Tetragonal RuAg2Pd from first principles

RuAg2Pd was derived from RuIr2Pd (P4/mmm) by replacing Ir by Ag.

Method
Structure relaxed by r2SCAN in our DFT code. Relaxed separately: the hybrid HSE06 (our DFT code).

Computing times, on virtual CPUs of a shared AMD EPYC server
Method | k-points | One run
r2SCAN (our DFT code) | 14×14×5 | 33 s on 1 CPU
MS2 (GPAW) | 14×14×5 | not given
HSE06 (our DFT code) | 11×11×4 | 28 s on 4 CPUs
One run is the wall time to compute the 4-atom cell from scratch, at fixed geometry with those k-points, plus any analysis of its bands, orbitals and charges, which differs between methods.

A machine-learned potential finds that this structure, once disturbed, distorts and gains at least 10 meV per atom. The plasma energy is the unscreened one, from the bands' slopes on the Fermi surface, which was sampled on a fine grid of its own, and not on the k-mesh. It is not the plasmon's energy, which is shifted by transitions between bands. Among metals that have been measured, Drude fits to optical data mostly come within 10% of such values for simple and noble metals. They are up to about 40% lower for transition metals and their compounds, and lower still for strongly correlated ones. The mean over directions is a root mean square, and can be far from the value in any one direction: here the values in the basal plane and along c differ by a factor of up to 1.6. The product ρλ of resistivity and mean free path follows from the Fermi surface alone, which was sampled on a fine grid of its own, and not on the k-mesh. It assumes one mean free path λ for all electrons, and gives neither ρ nor λ by itself. The smaller it is, the less resistivity a thin film's or wire's surfaces add. As a guide to real films it is rough: among metals that have been measured, fits to resistivity against thickness match it for some, and are larger for most, at times tenfold. The mean over directions is a harmonic one, and can be far from the value in any one direction: here the values in the basal plane and along c differ by a factor of up to 2.6. HSE06 tends to make a metal's bands too wide and its moments too large, so a GGA is often nearer to measurement.

Structure
data_RuAg2Pd
_symmetry_space_group_name_H-M 'P4/mmm'
_symmetry_Int_Tables_number 123
_cell_length_a 2.697
_cell_length_b 2.697
_cell_length_c 8.589
_cell_angle_alpha 90
_cell_angle_beta 90
_cell_angle_gamma 90
loop_
_atom_site_label
_atom_site_fract_x
_atom_site_fract_y
_atom_site_fract_z
Ru1 0 0 0
Pd1 0 0 0.5
Ag1 0.5 0.5 0.251

Properties
Formation energy (eV/atom): r2SCAN gives 0.350, HSE06 gives 0.383
Volume per atom (Å³): r2SCAN gives 15.61, HSE06 gives 15.69
Drude plasma energy (mean over directions), in eV: r2SCAN gives 5.80
Resistivity times mean free path, ρλ (mean over directions), in 10⁻¹⁶ Ω m²: r2SCAN gives 7.30

It has no band gap in r2SCAN, and the states at the Fermi level are mainly Ru d. It has none in HSE06 either.

Stability
At 0 K, PBEsol in our DFT code finds no imaginary vibration at the zone centre, though the machine-learned potential PET-OMat-S finds it unstable, with imaginary vibration in a supercell of 64 atoms (down to 73i cm⁻¹). In r2SCAN it is unstable against its elements.